Crystal record: DyFe4Zn2Si4 (I-42m)

The starting structure is that of EuIn2Ir4Ge4 (I-42m), with Eu replaced by Dy, Ir replaced by Fe, In replaced by Zn, and Ge replaced by Si.

VASP relaxed the atoms and the lattice in PBE, with PBE PAW potentials (Si, Fe_pv, Zn, Dy_3), a 520 eV cutoff, Gaussian smearing of 0.1 eV and 6×6×6 k-points along the computed cell's own vectors. The spins are collinear and spin–orbit coupling is left out, so no moment has an orbital part. An atom's moment is the part within a sphere round it, so the atoms' moments needn't add up to the cell's. In a test, such moments on V to Ni lay typically 0.2 to 0.4 μB from measured ordered moments. In a test, a search of spin orders like the one below ended with antiparallel spins for three in four known antiferromagnets, and with parallel ones for seven in eight ferromagnets.

Computing times, on virtual CPUs of a shared server
Method | k-points | Work | Runs | Total CPU time
PBE (VASP) | 6×6×6 | 1 cell of 11 atoms, relaxed | 5 | 2.2 h
A total includes any relaxation, mostly from another method's geometry, and further runs for band edges, spin states, other properties or references, whose cells and meshes can differ.

The 4f electrons of Dy are frozen in the core, as in Dy³⁺, so no computed moment includes theirs. By Hund's rules the free ion has 10 μB, from spin and orbit together, and a crystal's field can lower that. The PBE formation energy is against the pure elements, each relaxed by the same method, and has no fitted corrections. In a test on known compounds, such values lay typically 0.05 eV per atom from measured enthalpies, and over 0.18 in one case of ten. It doesn't show whether the crystal is stable against other compounds.

The crystal is tetragonal (I-42m). Its 11-atom cell in POSCAR format:
DyFe4Zn2Si4
1.0
-3.2171 3.2171 3.9456
3.2171 -3.2171 3.9456
3.2171 3.2171 -3.9456
Si Fe Zn Dy
4 4 2 1
Direct
0.1121 0.1121 0.6064
0.5058 0.5058 0.3936
0.4942 0.8879 0
0.8879 0.4942 0
0.5435 0.2576 0
0.2576 0.5435 0
0.7424 0.7424 0.2858
0.4565 0.4565 0.7142
0.5 0 0.5
0 0.5 0.5
0 0 0

Spin moments in μB, without the 4f electrons of Dy, in the same order of atoms:
PBE: −0.04 −0.04 −0.04 −0.04 0.99 0.99 0.99 0.99 0.01 0.01 −0.04

Net spin moment of the 11-atom cell, without the 4f electrons of Dy: PBE gives 3.78 μB
Formation energy: PBE gives −0.312 eV/atom
Volume: PBE gives 14.85 Å³ per atom

In PBE the state given has parallel spins, and no gap or one of under 0.1 eV. Its spins started with sizes of 3 μB on Fe. The crystal was first relaxed from a start with parallel spins, and two other patterns of signs were then tried at that geometry. The first state is the one given. The nearest other had antiparallel spins that cancel, and lay 6 meV per atom of Fe above it. So small a difference leaves the true order open. The relaxation kept the symmetry of the atoms and their starting spins. Any distortions of under 0.02 Å were then averaged out.